Relaxed structures: InGa3Se2S2

One point defect at a time was put into InGa3Se2S2: Ga vacancy (next to 1 Ga and 3 Se); S-on-Se antisite (site 2 of 2). The perfect cell has 32 atoms. Its lattice was held, and the atoms relaxed.

A neutral Ga vacancy (next to 1 Ga and 3 Se) in InGa3Se2S2 (P3m1), 32-atom cell, spin-polarized, relaxed in PBE+D3(BJ) (GPAW):
{"group": "P3m1", "cell": {"a": 7.51, "c": 15.902}, "sites": [["Ga", "1a", 0, 0, 0.0875], ["Ga", "1b", "1/3", "2/3", 0.6714], ["Ga", "3d", 0.0116, 0.5058, 0.1747], ["Ga", "3d", 0.3314, 0.1657, 0.6726], ["Ga", "3d", 0.5044, 0.0088, 0.3295], ["In", "1b", "1/3", "2/3", 0.8352], ["In", "3d", 0.3375, 0.1688, 0.838], ["S", "1a", 0, 0, 0.92], ["S", "1b", "1/3", "2/3", 0.1022], ["S", "3d", 0.0026, 0.5013, 0.9166], ["S", "3d", 0.3498, 0.1749, 0.1014], ["Se", "1a", 0, 0, 0.597], ["Se", "1b", "1/3", "2/3", 0.3977], ["Se", "3d", 0.3125, 0.1562, 0.3922], ["Se", "3d", 0.5008, 0.0015, 0.5977]]}

A neutral S-on-Se antisite (site 2 of 2) in InGa3Se2S2 (P3m1), 32-atom cell, relaxed in PBE+D3(BJ) (GPAW):
{"group": "P3m1", "cell": {"a": 7.51, "c": 15.902}, "sites": [["Ga", "1a", 0, 0, 0.1673], ["Ga", "1a", 0, 0, 0.3215], ["Ga", "1b", "1/3", "2/3", 0.6694], ["Ga", "3d", 0.3288, 0.1644, 0.6689], ["Ga", "3d", 0.5001, 0.0002, 0.1674], ["Ga", "3d", 0.5002, 0.0005, 0.3216], ["In", "1b", "1/3", "2/3", 0.8337], ["In", "3d", 0.3324, 0.1662, 0.8335], ["S", "1a", 0, 0, 0.6029], ["S", "1a", 0, 0, 0.9129], ["S", "1b", "1/3", "2/3", 0.1033], ["S", "3d", 0.3333, 0.1667, 0.1031], ["S", "3d", 0.5002, 0.0005, 0.912], ["Se", "1b", "1/3", "2/3", 0.3964], ["Se", "3d", 0.0002, 0.5001, 0.594], ["Se", "3d", 0.3329, 0.1665, 0.397]]}
